Relaxed structures: CdAlGaTe4

In CdAlGaTe4, every Ga atom was replaced by Sc or In. Each began in the structure of CdAlGaTe4, and the atoms and the lattice relaxed within its symmetry.

CdScAlTe4 (I-4), held on the lattice of CdAlGaTe4, relaxed in PBEsol (ABINIT):
{"group": "I-4", "cell": {"a": 6.111, "c": 11.85}, "sites": [["Al", "2b", 0, 0, 0.5], ["Cd", "2a", 0, 0, 0], ["Sc", "2d", 0, 0.5, 0.75], ["Te", "8g", 0.2058, 0.2663, 0.3633]]}
